Relaxed structures: LiBSiO4

In LiBSiO4, every Si atom was replaced by Ge or Sn. Each began in the structure of LiBSiO4, and the atoms and the lattice relaxed within its symmetry.

LiBSiO4 (I-4), relaxed in HSE06 (VASP):
{"group": "I-4", "cell": {"a": 4.397, "c": 6.842}, "sites": [["B", "2d", 0, 0.5, 0.75], ["Li", "2a", 0, 0, 0], ["O", "8g", 0.153, 0.2722, 0.628], ["Si", "2b", 0, 0, 0.5]]}

LiBSiO4 (I-4), relaxed in PBEsol+D3(BJ) (GPAW):
{"group": "I-4", "cell": {"a": 4.399, "c": 6.8}, "sites": [["B", "2d", 0, 0.5, 0.75], ["Li", "2a", 0, 0, 0], ["O", "8g", 0.159, 0.2731, 0.6291], ["Si", "2b", 0, 0, 0.5]]}

LiBSiO4 (I-4), relaxed in optPBE-vdW (VASP):
{"group": "I-4", "cell": {"a": 4.424, "c": 6.897}, "sites": [["B", "2d", 0, 0.5, 0.75], ["Li", "2a", 0, 0, 0], ["O", "8g", 0.1571, 0.2723, 0.6282], ["Si", "2b", 0, 0, 0.5]]}

LiBGeO4 (I-4), relaxed in HSE06 (VASP):
{"group": "I-4", "cell": {"a": 4.499, "c": 6.931}, "sites": [["B", "2d", 0, 0.5, 0.75], ["Ge", "2b", 0, 0, 0.5], ["Li", "2a", 0, 0, 0], ["O", "8g", 0.1679, 0.2866, 0.6319]]}

LiBGeO4 (I-4), relaxed in PBEsol+D3(BJ) (GPAW):
{"group": "I-4", "cell": {"a": 4.512, "c": 6.861}, "sites": [["B", "2d", 0, 0.5, 0.75], ["Ge", "2b", 0, 0, 0.5], ["Li", "2a", 0, 0, 0], ["O", "8g", 0.1746, 0.2883, 0.6337]]}

LiBGeO4 (I-4), relaxed in optPBE-vdW (VASP):
{"group": "I-4", "cell": {"a": 4.538, "c": 6.988}, "sites": [["B", "2d", 0, 0.5, 0.75], ["Ge", "2b", 0, 0, 0.5], ["Li", "2a", 0, 0, 0], ["O", "8g", 0.173, 0.2881, 0.6326]]}

LiBSnO4 (I-4), relaxed in HSE06 (VASP):
{"group": "I-4", "cell": {"a": 4.705, "c": 7.047}, "sites": [["B", "2d", 0, 0.5, 0.75], ["Li", "2a", 0, 0, 0], ["O", "8g", 0.1838, 0.3135, 0.6354], ["Sn", "2b", 0, 0, 0.5]]}

LiBSnO4 (I-4), relaxed in r2SCAN (VASP):
{"group": "I-4", "cell": {"a": 4.715, "c": 6.995}, "sites": [["B", "2d", 0, 0.5, 0.75], ["Li", "2a", 0, 0, 0], ["O", "8g", 0.1851, 0.6871, 0.8647], ["Sn", "2b", 0, 0, 0.5]]}

LiBSnO4 (I-4), relaxed in PBEsol+D3(BJ) (GPAW):
{"group": "I-4", "cell": {"a": 4.711, "c": 6.911}, "sites": [["B", "2d", 0, 0.5, 0.75], ["Li", "2a", 0, 0, 0], ["O", "8g", 0.1865, 0.6881, 0.8638], ["Sn", "2b", 0, 0, 0.5]]}

LiBSnO4 (I-4), relaxed in optPBE-vdW (VASP):
{"group": "I-4", "cell": {"a": 4.758, "c": 7.088}, "sites": [["B", "2d", 0, 0.5, 0.75], ["Li", "2a", 0, 0, 0], ["O", "8g", 0.1842, 0.6881, 0.8639], ["Sn", "2b", 0, 0, 0.5]]}

LiBGeO4 (I-4), held on the lattice of LiBSiO4, relaxed in HSE06 (VASP):
{"group": "I-4", "cell": {"a": 4.397, "c": 6.842}, "sites": [["B", "2d", 0, 0.5, 0.75], ["Ge", "2b", 0, 0, 0.5], ["Li", "2a", 0, 0, 0], ["O", "8g", 0.1781, 0.2871, 0.6327]]}

LiBGeO4 (I-4), held on the lattice of LiBSiO4, relaxed in PBEsol (Quantum ESPRESSO):
{"group": "I-4", "cell": {"a": 4.403, "c": 6.835}, "sites": [["B", "2d", 0, 0.5, 0.75], ["Ge", "2b", 0, 0, 0.5], ["Li", "2a", 0, 0, 0], ["O", "8g", 0.1823, 0.2877, 0.6335]]}

LiBGeO4 (I-4), held on the lattice of LiBSiO4, relaxed in r2SCAN (VASP):
{"group": "I-4", "cell": {"a": 4.391, "c": 6.835}, "sites": [["B", "2d", 0, 0.5, 0.75], ["Ge", "2b", 0, 0, 0.5], ["Li", "2a", 0, 0, 0], ["O", "8g", 0.1819, 0.2878, 0.6329]]}

LiBGeO4 (I-4), held on the lattice of LiBSiO4, relaxed in PBEsol+D3(BJ) (GPAW):
{"group": "I-4", "cell": {"a": 4.399, "c": 6.799}, "sites": [["B", "2d", 0, 0.5, 0.75], ["Ge", "2b", 0, 0, 0.5], ["Li", "2a", 0, 0, 0], ["O", "8g", 0.1851, 0.2881, 0.6351]]}

LiBGeO4 (I-4), held on the lattice of LiBSiO4, relaxed in optPBE-vdW (VASP):
{"group": "I-4", "cell": {"a": 4.424, "c": 6.897}, "sites": [["B", "2d", 0, 0.5, 0.75], ["Ge", "2b", 0, 0, 0.5], ["Li", "2a", 0, 0, 0], ["O", "8g", 0.1835, 0.2882, 0.6337]]}
